Relaxed structures: MgAuSb

Biaxial strain was applied to MgAuSb in the (001) plane. Positive strain is tensile. The atoms and the rest of the lattice relaxed, so that the only stress is the imposed one.

MgAuSb (F-43m), relaxed in TM (VASP):
{"group": "F-43m", "cell": {"a": 6.433}, "sites": [["Au", "4c", 0.25, 0.25, 0.25], ["Mg", "4b", 0, 0, 0.5], ["Sb", "4a", 0, 0, 0]]}

MgAuSb (F-43m), relaxed in HSE06 (VASP):
{"group": "F-43m", "cell": {"a": 6.466}, "sites": [["Au", "4c", 0.25, 0.25, 0.25], ["Mg", "4b", 0, 0, 0.5], ["Sb", "4a", 0, 0, 0]]}

MgAuSb (F-43m), relaxed in HSEsol (VASP):
{"group": "F-43m", "cell": {"a": 6.415}, "sites": [["Au", "4d", 0.25, 0.25, 0.75], ["Mg", "4b", 0, 0, 0.5], ["Sb", "4a", 0, 0, 0]]}

MgAuSb (F-43m), -2% biaxial strain in the (001) plane, relaxed in r2SCAN (VASP):
{"group": "I-4m2", "cell": {"a": 4.485, "c": 6.64}, "sites": [["Au", "2d", 0, 0.5, 0.75], ["Mg", "2b", 0, 0, 0.5], ["Sb", "2a", 0, 0, 0]]}

MgAuSb (F-43m), -2% biaxial strain in the (001) plane, relaxed in PBEsol (VASP):
{"group": "I-4m2", "cell": {"a": 4.47, "c": 6.621}, "sites": [["Au", "2d", 0, 0.5, 0.75], ["Mg", "2b", 0, 0, 0.5], ["Sb", "2a", 0, 0, 0]]}

MgAuSb (F-43m), -2% biaxial strain in the (001) plane, relaxed in TM (VASP):
{"group": "I-4m2", "cell": {"a": 4.458, "c": 6.613}, "sites": [["Au", "2d", 0, 0.5, 0.75], ["Mg", "2b", 0, 0, 0.5], ["Sb", "2a", 0, 0, 0]]}

MgAuSb (F-43m), -2% biaxial strain in the (001) plane, relaxed in HSE06 (VASP):
{"group": "I-4m2", "cell": {"a": 4.481, "c": 6.64}, "sites": [["Au", "2d", 0, 0.5, 0.75], ["Mg", "2b", 0, 0, 0.5], ["Sb", "2a", 0, 0, 0]]}

MgAuSb (F-43m), -2% biaxial strain in the (001) plane, relaxed in HSEsol (VASP):
{"group": "I-4m2", "cell": {"a": 4.445, "c": 6.585}, "sites": [["Au", "2d", 0, 0.5, 0.75], ["Mg", "2b", 0, 0, 0.5], ["Sb", "2a", 0, 0, 0]]}

MgAuSb (F-43m), -1% biaxial strain in the (001) plane, relaxed in r2SCAN (VASP):
{"group": "I-4m2", "cell": {"a": 4.531, "c": 6.555}, "sites": [["Au", "2d", 0, 0.5, 0.75], ["Mg", "2b", 0, 0, 0.5], ["Sb", "2a", 0, 0, 0]]}

MgAuSb (F-43m), -1% biaxial strain in the (001) plane, relaxed in PBEsol (VASP):
{"group": "I-4m2", "cell": {"a": 4.516, "c": 6.534}, "sites": [["Au", "2d", 0, 0.5, 0.75], ["Mg", "2b", 0, 0, 0.5], ["Sb", "2a", 0, 0, 0]]}

MgAuSb (F-43m), -1% biaxial strain in the (001) plane, relaxed in TM (VASP):
{"group": "I-4m2", "cell": {"a": 4.504, "c": 6.523}, "sites": [["Au", "2d", 0, 0.5, 0.75], ["Mg", "2b", 0, 0, 0.5], ["Sb", "2a", 0, 0, 0]]}

MgAuSb (F-43m), -1% biaxial strain in the (001) plane, relaxed in HSE06 (VASP):
{"group": "I-4m2", "cell": {"a": 4.527, "c": 6.552}, "sites": [["Au", "2d", 0, 0.5, 0.75], ["Mg", "2b", 0, 0, 0.5], ["Sb", "2a", 0, 0, 0]]}

MgAuSb (F-43m), -1% biaxial strain in the (001) plane, relaxed in HSEsol (VASP):
{"group": "I-4m2", "cell": {"a": 4.49, "c": 6.5}, "sites": [["Au", "2d", 0, 0.5, 0.75], ["Mg", "2b", 0, 0, 0.5], ["Sb", "2a", 0, 0, 0]]}

MgAuSb (F-43m), +1% biaxial strain in the (001) plane, relaxed in r2SCAN (VASP):
{"group": "I-4m2", "cell": {"a": 4.623, "c": 6.392}, "sites": [["Au", "2d", 0, 0.5, 0.75], ["Mg", "2b", 0, 0, 0.5], ["Sb", "2a", 0, 0, 0]]}

MgAuSb (F-43m), +1% biaxial strain in the (001) plane, relaxed in PBEsol (VASP):
{"group": "I-4m2", "cell": {"a": 4.607, "c": 6.369}, "sites": [["Au", "2d", 0, 0.5, 0.75], ["Mg", "2b", 0, 0, 0.5], ["Sb", "2a", 0, 0, 0]]}

MgAuSb (F-43m), +1% biaxial strain in the (001) plane, relaxed in TM (VASP):
{"group": "I-4m2", "cell": {"a": 4.595, "c": 6.345}, "sites": [["Au", "2d", 0, 0.5, 0.75], ["Mg", "2b", 0, 0, 0.5], ["Sb", "2a", 0, 0, 0]]}

MgAuSb (F-43m), +1% biaxial strain in the (001) plane, relaxed in HSE06 (VASP):
{"group": "I-4m2", "cell": {"a": 4.618, "c": 6.387}, "sites": [["Au", "2d", 0, 0.5, 0.75], ["Mg", "2b", 0, 0, 0.5], ["Sb", "2a", 0, 0, 0]]}

MgAuSb (F-43m), +1% biaxial strain in the (001) plane, relaxed in HSEsol (VASP):
{"group": "I-4m2", "cell": {"a": 4.581, "c": 6.335}, "sites": [["Au", "2d", 0, 0.5, 0.75], ["Mg", "2b", 0, 0, 0.5], ["Sb", "2a", 0, 0, 0]]}

MgAuSb (F-43m), +2% biaxial strain in the (001) plane, relaxed in r2SCAN (VASP):
{"group": "I-4m2", "cell": {"a": 4.668, "c": 6.313}, "sites": [["Au", "2d", 0, 0.5, 0.75], ["Mg", "2b", 0, 0, 0.5], ["Sb", "2a", 0, 0, 0]]}

MgAuSb (F-43m), +2% biaxial strain in the (001) plane, relaxed in PBEsol (VASP):
{"group": "I-4m2", "cell": {"a": 4.653, "c": 6.291}, "sites": [["Au", "2c", 0, 0.5, 0.25], ["Mg", "2b", 0, 0, 0.5], ["Sb", "2a", 0, 0, 0]]}

MgAuSb (F-43m), +2% biaxial strain in the (001) plane, relaxed in LDA (GPAW):
{"group": "I-4m2", "cell": {"a": 4.608, "c": 6.229}, "sites": [["Au", "2c", 0, 0.5, 0.25], ["Mg", "2b", 0, 0, 0.5], ["Sb", "2a", 0, 0, 0]]}

MgAuSb (F-43m), +2% biaxial strain in the (001) plane, relaxed in TM (VASP):
{"group": "I-4m2", "cell": {"a": 4.64, "c": 6.264}, "sites": [["Au", "2d", 0, 0.5, 0.75], ["Mg", "2b", 0, 0, 0.5], ["Sb", "2a", 0, 0, 0]]}

MgAuSb (F-43m), +2% biaxial strain in the (001) plane, relaxed in HSE06 (VASP):
{"group": "I-4m2", "cell": {"a": 4.664, "c": 6.305}, "sites": [["Au", "2d", 0, 0.5, 0.75], ["Mg", "2b", 0, 0, 0.5], ["Sb", "2a", 0, 0, 0]]}

MgAuSb (F-43m), +2% biaxial strain in the (001) plane, relaxed in HSEsol (VASP):
{"group": "I-4m2", "cell": {"a": 4.627, "c": 6.256}, "sites": [["Au", "2d", 0, 0.5, 0.75], ["Mg", "2b", 0, 0, 0.5], ["Sb", "2a", 0, 0, 0]]}

MgAuSb (F-43m), +2% biaxial strain in the (001) plane, other dimensions held, relaxed in r2SCAN (VASP):
{"group": "I-4m2", "cell": {"a": 4.668, "c": 6.473}, "sites": [["Au", "2d", 0, 0.5, 0.75], ["Mg", "2b", 0, 0, 0.5], ["Sb", "2a", 0, 0, 0]]}

MgAuSb (F-43m), +2% biaxial strain in the (001) plane, other dimensions held, relaxed in PBEsol (VASP):
{"group": "I-4m2", "cell": {"a": 4.653, "c": 6.451}, "sites": [["Au", "2c", 0, 0.5, 0.25], ["Mg", "2b", 0, 0, 0.5], ["Sb", "2a", 0, 0, 0]]}

MgAuSb (F-43m), +2% biaxial strain in the (001) plane, other dimensions held, relaxed in TM (VASP):
{"group": "I-4m2", "cell": {"a": 4.64, "c": 6.433}, "sites": [["Au", "2d", 0, 0.5, 0.75], ["Mg", "2b", 0, 0, 0.5], ["Sb", "2a", 0, 0, 0]]}

MgAuSb (F-43m), +2% biaxial strain in the (001) plane, other dimensions held, relaxed in HSE06 (VASP):
{"group": "I-4m2", "cell": {"a": 4.664, "c": 6.466}, "sites": [["Au", "2d", 0, 0.5, 0.75], ["Mg", "2b", 0, 0, 0.5], ["Sb", "2a", 0, 0, 0]]}

MgAuSb (F-43m), +2% biaxial strain in the (001) plane, other dimensions held, relaxed in HSEsol (VASP):
{"group": "I-4m2", "cell": {"a": 4.627, "c": 6.415}, "sites": [["Au", "2d", 0, 0.5, 0.75], ["Mg", "2b", 0, 0, 0.5], ["Sb", "2a", 0, 0, 0]]}
